Relaxed structures: Y3N2

One point defect at a time was put into Y3N2: Y vacancy (3-fold site); N interstitial; C interstitial. The perfect cell has 35 atoms. Its lattice was held, and the atoms relaxed.

Y3N2 (R-3m), relaxed in r2SCAN+SOC:
{"group": "R-3m", "cell": {"a": 3.488, "c": 26.377}, "sites": [["N", "6c", 0, 0, 0.3887], ["Y", "3a", 0, 0, 0], ["Y", "6c", 0, 0, 0.2301]]}

A neutral Y vacancy (3-fold site) in Y3N2 (R-3m), 35-atom cell, relaxed in r2SCAN:
{"group": "R3", "cell": {"a": 9.228, "c": 26.367}, "sites": [["N", "3a", 0, 0, 0.3872], ["N", "3a", 0, 0, 0.6103], ["N", "9b", 0.0462, 0.811, 0.055], ["N", "9b", 0.0517, 0.7928, 0.2817], ["N", "9b", 0.137, 0.4285, 0.6101], ["N", "9b", 0.1426, 0.4287, 0.3894], ["Y", "3a", 0, 0, 0.7716], ["Y", "3a", 0, 0, 0.9995], ["Y", "9b", 0.0462, 0.8028, 0.8973], ["Y", "9b", 0.0478, 0.8107, 0.4359], ["Y", "9b", 0.0509, 0.8133, 0.6671], ["Y", "9b", 0.1387, 0.4271, 0.769], ["Y", "9b", 0.1445, 0.4222, 0.2308], ["Y", "9b", 0.1484, 0.4337, 0.9973]]}

A neutral Y vacancy (3-fold site) in Y3N2 (R-3m), 35-atom cell, relaxed in PBEsol:
{"group": "R3", "cell": {"a": 9.135, "c": 26.17}, "sites": [["N", "3a", 0, 0, 0.39], ["N", "3a", 0, 0, 0.6125], ["N", "9b", 0.0421, 0.2382, 0.0568], ["N", "9b", 0.0474, 0.2383, 0.2773], ["N", "9b", 0.1269, 0.718, 0.3855], ["N", "9b", 0.1441, 0.7133, 0.6114], ["Y", "3a", 0, 0, 0.0004], ["Y", "3a", 0, 0, 0.2289], ["Y", "9b", 0.045, 0.2395, 0.898], ["Y", "9b", 0.048, 0.2334, 0.6691], ["Y", "9b", 0.0552, 0.244, 0.4354], ["Y", "9b", 0.1362, 0.7126, 0.7689], ["Y", "9b", 0.1442, 0.7145, 0.2311], ["Y", "9b", 0.1468, 0.7175, 0.9994]]}

A neutral Y vacancy (3-fold site) in Y3N2 (R-3m), 35-atom cell, relaxed in r2SCAN+SOC:
{"group": "R3", "cell": {"a": 9.228, "c": 26.377}, "sites": [["N", "3a", 0, 0, 0.3872], ["N", "3a", 0, 0, 0.6103], ["N", "9b", 0.0463, 0.811, 0.055], ["N", "9b", 0.0515, 0.7926, 0.2817], ["N", "9b", 0.137, 0.4285, 0.6101], ["N", "9b", 0.1426, 0.4287, 0.3894], ["Y", "3a", 0, 0, 0.7716], ["Y", "3a", 0, 0, 0.9995], ["Y", "9b", 0.0462, 0.8028, 0.8974], ["Y", "9b", 0.0479, 0.8107, 0.4359], ["Y", "9b", 0.0509, 0.8132, 0.6671], ["Y", "9b", 0.1387, 0.4271, 0.7689], ["Y", "9b", 0.1445, 0.4221, 0.2308], ["Y", "9b", 0.1484, 0.4337, 0.9973]]}

A neutral N interstitial in Y3N2 (R-3m), 35-atom cell, relaxed in r2SCAN:
{"group": "R-3", "cell": {"a": 9.228, "c": 26.367}, "sites": [["N", "3a", 0, 0, 0], ["N", "6c", 0, 0, 0.1148], ["N", "18f", 0.0463, 0.8089, 0.7774], ["N", "18f", 0.05, 0.8113, 0.5556], ["Y", "3b", 0, 0, 0.5], ["Y", "6c", 0, 0, 0.2704], ["Y", "18f", 0.0453, 0.8188, 0.9397], ["Y", "18f", 0.0455, 0.8082, 0.1668], ["Y", "18f", 0.0511, 0.8122, 0.3971]]}

A neutral N interstitial in Y3N2 (R-3m), 35-atom cell, relaxed in PBEsol:
{"group": "R-3", "cell": {"a": 9.135, "c": 26.17}, "sites": [["N", "3b", 0, 0, 0.5], ["N", "6c", 0, 0, 0.3853], ["N", "18f", 0.0466, 0.2378, 0.277], ["N", "18f", 0.0502, 0.2391, 0.056], ["Y", "3a", 0, 0, 0], ["Y", "6c", 0, 0, 0.2299], ["Y", "18f", 0.0454, 0.2265, 0.4391], ["Y", "18f", 0.0456, 0.2376, 0.6669], ["Y", "18f", 0.051, 0.2388, 0.8973]]}

A neutral N interstitial in Y3N2 (R-3m), 35-atom cell, relaxed in r2SCAN+SOC:
{"group": "R-3", "cell": {"a": 9.228, "c": 26.377}, "sites": [["N", "3a", 0, 0, 0], ["N", "6c", 0, 0, 0.1148], ["N", "18f", 0.0463, 0.8088, 0.7774], ["N", "18f", 0.0502, 0.8113, 0.5556], ["Y", "3b", 0, 0, 0.5], ["Y", "6c", 0, 0, 0.2704], ["Y", "18f", 0.0452, 0.8188, 0.9396], ["Y", "18f", 0.0455, 0.8081, 0.1669], ["Y", "18f", 0.0511, 0.8123, 0.3971]]}

A neutral C interstitial in Y3N2 (R-3m), 35-atom cell, relaxed in r2SCAN:
{"group": "R-3", "cell": {"a": 9.228, "c": 26.367}, "sites": [["C", "3a", 0, 0, 0], ["N", "6c", 0, 0, 0.1165], ["N", "18f", 0.0453, 0.8076, 0.7774], ["N", "18f", 0.0505, 0.8124, 0.5557], ["Y", "3b", 0, 0, 0.5], ["Y", "6c", 0, 0, 0.2704], ["Y", "18f", 0.0456, 0.8175, 0.9389], ["Y", "18f", 0.046, 0.8085, 0.167], ["Y", "18f", 0.0507, 0.8121, 0.3968]]}

A neutral C interstitial in Y3N2 (R-3m), 35-atom cell, relaxed in PBEsol:
{"group": "R-3", "cell": {"a": 9.135, "c": 26.17}, "sites": [["C", "3b", 0, 0, 0.5], ["N", "6c", 0, 0, 0.3838], ["N", "18f", 0.0454, 0.2376, 0.2771], ["N", "18f", 0.0503, 0.2382, 0.056], ["Y", "3a", 0, 0, 0], ["Y", "6c", 0, 0, 0.2301], ["Y", "18f", 0.0456, 0.2278, 0.4383], ["Y", "18f", 0.046, 0.2377, 0.667], ["Y", "18f", 0.0504, 0.2386, 0.8972]]}

A neutral C interstitial in Y3N2 (R-3m), 35-atom cell, relaxed in r2SCAN+SOC:
{"group": "R-3", "cell": {"a": 9.228, "c": 26.377}, "sites": [["C", "3a", 0, 0, 0], ["N", "6c", 0, 0, 0.1165], ["N", "18f", 0.0453, 0.8076, 0.7774], ["N", "18f", 0.0506, 0.8124, 0.5557], ["Y", "3b", 0, 0, 0.5], ["Y", "6c", 0, 0, 0.2704], ["Y", "18f", 0.0455, 0.8176, 0.9389], ["Y", "18f", 0.0459, 0.8084, 0.167], ["Y", "18f", 0.0508, 0.8121, 0.3969]]}
